Relaxed structures: Zr2Ni

A uniaxial stress strained Zr2Ni along [100]. Positive strain is tensile. The atoms and the rest of the lattice relaxed, so that the only stress is the imposed one.

Zr2Ni (I4/mcm), -1.2% uniaxial strain along [100], relaxed in PBEsol (our DFT code):
{"group": "Ibam", "cell": {"a": 6.344, "b": 6.47, "c": 5.16}, "sites": [["Ni", "4a", 0, 0, 0.25], ["Zr", "8j", 0.1632, 0.3368, 0]]}

Zr2Ni (I4/mcm), +1.2% uniaxial strain along [100], relaxed in PBEsol (our DFT code):
{"group": "Ibam", "cell": {"a": 6.375, "b": 6.498, "c": 5.135}, "sites": [["Ni", "4a", 0, 0, 0.25], ["Zr", "8j", 0.163, 0.337, 0.5]]}

Zr2Ni (I4/mcm), +2.4% uniaxial strain along [100], relaxed in PBEsol (our DFT code):
{"group": "Ibam", "cell": {"a": 6.33, "b": 6.575, "c": 5.124}, "sites": [["Ni", "4a", 0, 0, 0.25], ["Zr", "8j", 0.1631, 0.3372, 0.5]]}

Zr2Ni (I4/mcm), +2.4% uniaxial strain along [100], relaxed in LDA (VASP):
{"group": "Ibam", "cell": {"a": 6.28, "b": 6.52, "c": 5.066}, "sites": [["Ni", "4a", 0, 0, 0.25], ["Zr", "8j", 0.1629, 0.3372, 0.5]]}

Zr2Ni (I4/mcm), +2.4% uniaxial strain along [100], relaxed in r2SCAN (our DFT code):
{"group": "Ibam", "cell": {"a": 6.362, "b": 6.627, "c": 5.228}, "sites": [["Ni", "4a", 0, 0, 0.25], ["Zr", "8j", 0.1649, 0.3369, 0.5]]}

Zr2Ni (I4/mcm), +2.4% uniaxial strain along [100], other dimensions held, relaxed in PBEsol (our DFT code):
{"group": "Ibam", "cell": {"a": 6.421, "b": 6.575, "c": 5.148}, "sites": [["Ni", "4a", 0, 0, 0.25], ["Zr", "8j", 0.1634, 0.337, 0.5]]}
